Relaxed structures: In4GaP4Sb

Hydrostatic pressure was applied to In4GaP4Sb. The atoms and the lattice relaxed at each pressure.

In4GaP4Sb (Imm2), relaxed in HSE06 (our DFT code):
{"group": "Imm2", "cell": {"a": 4.193, "b": 4.195, "c": 29.823}, "sites": [["Ga", "2a", 0, 0, 0.8044], ["In", "2a", 0, 0, 0.2127], ["In", "2a", 0, 0, 0.3958], ["In", "2a", 0, 0, 0.5929], ["In", "2a", 0, 0, 0.9942], ["P", "2b", 0, 0.5, 0.0436], ["P", "2b", 0, 0.5, 0.2622], ["P", "2b", 0, 0.5, 0.445], ["P", "2b", 0, 0.5, 0.8464], ["Sb", "2b", 0, 0.5, 0.6528]]}

In4GaP4Sb (Imm2), relaxed in LDA (VASP):
{"group": "Imm2", "cell": {"a": 4.147, "b": 4.149, "c": 29.373}, "sites": [["Ga", "2a", 0, 0, 0.8044], ["In", "2a", 0, 0, 0.2131], ["In", "2a", 0, 0, 0.3956], ["In", "2a", 0, 0, 0.5929], ["In", "2a", 0, 0, 0.9941], ["P", "2b", 0, 0.5, 0.0435], ["P", "2b", 0, 0.5, 0.2626], ["P", "2b", 0, 0.5, 0.4448], ["P", "2b", 0, 0.5, 0.8461], ["Sb", "2b", 0, 0.5, 0.653]]}

In4GaP4Sb (Imm2), relaxed in r2SCAN+SOC (our DFT code):
{"group": "Imm2", "cell": {"a": 4.196, "b": 4.198, "c": 29.791}, "sites": [["Ga", "2b", 0, 0.5, 0.8044], ["In", "2b", 0, 0.5, 0.2129], ["In", "2b", 0, 0.5, 0.3957], ["In", "2b", 0, 0.5, 0.5929], ["In", "2b", 0, 0.5, 0.9941], ["P", "2a", 0, 0, 0.0435], ["P", "2a", 0, 0, 0.2625], ["P", "2a", 0, 0, 0.4449], ["P", "2a", 0, 0, 0.8462], ["Sb", "2a", 0, 0, 0.6529]]}

In4GaP4Sb (Imm2), at 1.5 GPa, relaxed in HSE06 (our DFT code):
{"group": "Imm2", "cell": {"a": 4.162, "b": 4.164, "c": 29.609}, "sites": [["Ga", "2a", 0, 0, 0.8044], ["In", "2a", 0, 0, 0.2128], ["In", "2a", 0, 0, 0.3958], ["In", "2a", 0, 0, 0.5929], ["In", "2a", 0, 0, 0.9942], ["P", "2b", 0, 0.5, 0.0436], ["P", "2b", 0, 0.5, 0.2623], ["P", "2b", 0, 0.5, 0.445], ["P", "2b", 0, 0.5, 0.8463], ["Sb", "2b", 0, 0.5, 0.6528]]}

In4GaP4Sb (Imm2), at 1.5 GPa, relaxed in PBEsol (our DFT code):
{"group": "Imm2", "cell": {"a": 4.149, "b": 4.152, "c": 29.396}, "sites": [["Ga", "2b", 0, 0.5, 0.8044], ["In", "2b", 0, 0.5, 0.2132], ["In", "2b", 0, 0.5, 0.3955], ["In", "2b", 0, 0.5, 0.5928], ["In", "2b", 0, 0.5, 0.9941], ["P", "2a", 0, 0, 0.0435], ["P", "2a", 0, 0, 0.2627], ["P", "2a", 0, 0, 0.4448], ["P", "2a", 0, 0, 0.846], ["Sb", "2a", 0, 0, 0.653]]}

In4GaP4Sb (Imm2), at 1.5 GPa, relaxed in r2SCAN (our DFT code):
{"group": "Imm2", "cell": {"a": 4.167, "b": 4.169, "c": 29.58}, "sites": [["Ga", "2b", 0, 0.5, 0.8044], ["In", "2b", 0, 0.5, 0.2131], ["In", "2b", 0, 0.5, 0.3956], ["In", "2b", 0, 0.5, 0.5929], ["In", "2b", 0, 0.5, 0.9941], ["P", "2a", 0, 0, 0.0435], ["P", "2a", 0, 0, 0.2627], ["P", "2a", 0, 0, 0.4448], ["P", "2a", 0, 0, 0.846], ["Sb", "2a", 0, 0, 0.653]]}

In4GaP4Sb (Imm2), at 1.5 GPa, relaxed in r2SCAN+SOC (our DFT code):
{"group": "Imm2", "cell": {"a": 4.165, "b": 4.167, "c": 29.576}, "sites": [["Ga", "2b", 0, 0.5, 0.8044], ["In", "2b", 0, 0.5, 0.2131], ["In", "2b", 0, 0.5, 0.3956], ["In", "2b", 0, 0.5, 0.5929], ["In", "2b", 0, 0.5, 0.9941], ["P", "2a", 0, 0, 0.0435], ["P", "2a", 0, 0, 0.2627], ["P", "2a", 0, 0, 0.4448], ["P", "2a", 0, 0, 0.846], ["Sb", "2a", 0, 0, 0.653]]}

In4GaP4Sb (Imm2), at 3 GPa, relaxed in HSE06 (our DFT code):
{"group": "Imm2", "cell": {"a": 4.135, "b": 4.136, "c": 29.414}, "sites": [["Ga", "2b", 0, 0.5, 0.8044], ["In", "2b", 0, 0.5, 0.2129], ["In", "2b", 0, 0.5, 0.3957], ["In", "2b", 0, 0.5, 0.5929], ["In", "2b", 0, 0.5, 0.9942], ["P", "2a", 0, 0, 0.0436], ["P", "2a", 0, 0, 0.2624], ["P", "2a", 0, 0, 0.4449], ["P", "2a", 0, 0, 0.8462], ["Sb", "2a", 0, 0, 0.6529]]}

In4GaP4Sb (Imm2), at 3 GPa, relaxed in PBEsol (our DFT code):
{"group": "Imm2", "cell": {"a": 4.121, "b": 4.124, "c": 29.193}, "sites": [["Ga", "2a", 0, 0, 0.8045], ["In", "2a", 0, 0, 0.2133], ["In", "2a", 0, 0, 0.3955], ["In", "2a", 0, 0, 0.5928], ["In", "2a", 0, 0, 0.994], ["P", "2b", 0, 0.5, 0.0434], ["P", "2b", 0, 0.5, 0.2628], ["P", "2b", 0, 0.5, 0.4447], ["P", "2b", 0, 0.5, 0.8459], ["Sb", "2b", 0, 0.5, 0.653]]}

In4GaP4Sb (Imm2), at 3 GPa, relaxed in r2SCAN (our DFT code):
{"group": "Imm2", "cell": {"a": 4.139, "b": 4.141, "c": 29.383}, "sites": [["Ga", "2b", 0, 0.5, 0.8044], ["In", "2b", 0, 0.5, 0.2132], ["In", "2b", 0, 0.5, 0.3955], ["In", "2b", 0, 0.5, 0.5929], ["In", "2b", 0, 0.5, 0.9941], ["P", "2a", 0, 0, 0.0435], ["P", "2a", 0, 0, 0.2628], ["P", "2a", 0, 0, 0.4448], ["P", "2a", 0, 0, 0.8459], ["Sb", "2a", 0, 0, 0.653]]}

In4GaP4Sb (Imm2), at 3 GPa, relaxed in r2SCAN+SOC (our DFT code):
{"group": "Imm2", "cell": {"a": 4.137, "b": 4.14, "c": 29.379}, "sites": [["Ga", "2b", 0, 0.5, 0.8044], ["In", "2b", 0, 0.5, 0.2132], ["In", "2b", 0, 0.5, 0.3955], ["In", "2b", 0, 0.5, 0.5928], ["In", "2b", 0, 0.5, 0.9941], ["P", "2a", 0, 0, 0.0435], ["P", "2a", 0, 0, 0.2628], ["P", "2a", 0, 0, 0.4448], ["P", "2a", 0, 0, 0.8459], ["Sb", "2a", 0, 0, 0.653]]}

In4GaP4Sb (Imm2), at 4.5 GPa, relaxed in HSE06 (our DFT code):
{"group": "Imm2", "cell": {"a": 4.109, "b": 4.111, "c": 29.235}, "sites": [["Ga", "2a", 0, 0, 0.8044], ["In", "2a", 0, 0, 0.213], ["In", "2a", 0, 0, 0.3956], ["In", "2a", 0, 0, 0.5928], ["In", "2a", 0, 0, 0.9942], ["P", "2b", 0, 0.5, 0.0436], ["P", "2b", 0, 0.5, 0.2625], ["P", "2b", 0, 0.5, 0.4449], ["P", "2b", 0, 0.5, 0.8461], ["Sb", "2b", 0, 0.5, 0.6529]]}

In4GaP4Sb (Imm2), at 4.5 GPa, relaxed in PBEsol (our DFT code):
{"group": "Imm2", "cell": {"a": 4.095, "b": 4.098, "c": 29.007}, "sites": [["Ga", "2a", 0, 0, 0.8045], ["In", "2a", 0, 0, 0.2134], ["In", "2a", 0, 0, 0.3954], ["In", "2a", 0, 0, 0.5928], ["In", "2a", 0, 0, 0.994], ["P", "2b", 0, 0.5, 0.0434], ["P", "2b", 0, 0.5, 0.263], ["P", "2b", 0, 0.5, 0.4447], ["P", "2b", 0, 0.5, 0.8458], ["Sb", "2b", 0, 0.5, 0.6531]]}

In4GaP4Sb (Imm2), at 4.5 GPa, relaxed in r2SCAN (our DFT code):
{"group": "Imm2", "cell": {"a": 4.113, "b": 4.116, "c": 29.203}, "sites": [["Ga", "2a", 0, 0, 0.8044], ["In", "2a", 0, 0, 0.2133], ["In", "2a", 0, 0, 0.3954], ["In", "2a", 0, 0, 0.5928], ["In", "2a", 0, 0, 0.994], ["P", "2b", 0, 0.5, 0.0434], ["P", "2b", 0, 0.5, 0.2629], ["P", "2b", 0, 0.5, 0.4447], ["P", "2b", 0, 0.5, 0.8458], ["Sb", "2b", 0, 0.5, 0.6531]]}

In4GaP4Sb (Imm2), at 4.5 GPa, relaxed in r2SCAN+SOC (our DFT code):
{"group": "Imm2", "cell": {"a": 4.112, "b": 4.114, "c": 29.199}, "sites": [["Ga", "2b", 0, 0.5, 0.8044], ["In", "2b", 0, 0.5, 0.2133], ["In", "2b", 0, 0.5, 0.3955], ["In", "2b", 0, 0.5, 0.5928], ["In", "2b", 0, 0.5, 0.994], ["P", "2a", 0, 0, 0.0435], ["P", "2a", 0, 0, 0.2629], ["P", "2a", 0, 0, 0.4447], ["P", "2a", 0, 0, 0.8458], ["Sb", "2a", 0, 0, 0.6531]]}

In4GaP4Sb (Imm2), at 6 GPa, relaxed in HSE06 (our DFT code):
{"group": "Imm2", "cell": {"a": 4.086, "b": 4.088, "c": 29.07}, "sites": [["Ga", "2a", 0, 0, 0.8044], ["In", "2a", 0, 0, 0.2131], ["In", "2a", 0, 0, 0.3956], ["In", "2a", 0, 0, 0.5928], ["In", "2a", 0, 0, 0.9941], ["P", "2b", 0, 0.5, 0.0435], ["P", "2b", 0, 0.5, 0.2626], ["P", "2b", 0, 0.5, 0.4448], ["P", "2b", 0, 0.5, 0.846], ["Sb", "2b", 0, 0.5, 0.653]]}

In4GaP4Sb (Imm2), at 6 GPa, relaxed in PBEsol (our DFT code):
{"group": "Imm2", "cell": {"a": 4.072, "b": 4.075, "c": 28.835}, "sites": [["Ga", "2a", 0, 0, 0.8045], ["In", "2a", 0, 0, 0.2136], ["In", "2a", 0, 0, 0.3953], ["In", "2a", 0, 0, 0.5927], ["In", "2a", 0, 0, 0.994], ["P", "2b", 0, 0.5, 0.0434], ["P", "2b", 0, 0.5, 0.2631], ["P", "2b", 0, 0.5, 0.4446], ["P", "2b", 0, 0.5, 0.8457], ["Sb", "2b", 0, 0.5, 0.6531]]}

In4GaP4Sb (Imm2), at 6 GPa, relaxed in r2SCAN (our DFT code):
{"group": "Imm2", "cell": {"a": 4.09, "b": 4.092, "c": 29.036}, "sites": [["Ga", "2b", 0, 0.5, 0.8045], ["In", "2b", 0, 0.5, 0.2134], ["In", "2b", 0, 0.5, 0.3954], ["In", "2b", 0, 0.5, 0.5928], ["In", "2b", 0, 0.5, 0.994], ["P", "2a", 0, 0, 0.0434], ["P", "2a", 0, 0, 0.263], ["P", "2a", 0, 0, 0.4447], ["P", "2a", 0, 0, 0.8457], ["Sb", "2a", 0, 0, 0.6531]]}

In4GaP4Sb (Imm2), at 6 GPa, relaxed in LDA (VASP):
{"group": "Imm2", "cell": {"a": 4.046, "b": 4.048, "c": 28.636}, "sites": [["Ga", "2a", 0, 0, 0.8045], ["In", "2a", 0, 0, 0.2136], ["In", "2a", 0, 0, 0.3953], ["In", "2a", 0, 0, 0.5928], ["In", "2a", 0, 0, 0.994], ["P", "2b", 0, 0.5, 0.0434], ["P", "2b", 0, 0.5, 0.2631], ["P", "2b", 0, 0.5, 0.4446], ["P", "2b", 0, 0.5, 0.8456], ["Sb", "2b", 0, 0.5, 0.6531]]}

In4GaP4Sb (Imm2), at 6 GPa, relaxed in r2SCAN+SOC (our DFT code):
{"group": "Imm2", "cell": {"a": 4.088, "b": 4.091, "c": 29.032}, "sites": [["Ga", "2b", 0, 0.5, 0.8045], ["In", "2b", 0, 0.5, 0.2134], ["In", "2b", 0, 0.5, 0.3954], ["In", "2b", 0, 0.5, 0.5928], ["In", "2b", 0, 0.5, 0.994], ["P", "2a", 0, 0, 0.0434], ["P", "2a", 0, 0, 0.263], ["P", "2a", 0, 0, 0.4447], ["P", "2a", 0, 0, 0.8458], ["Sb", "2a", 0, 0, 0.6531]]}
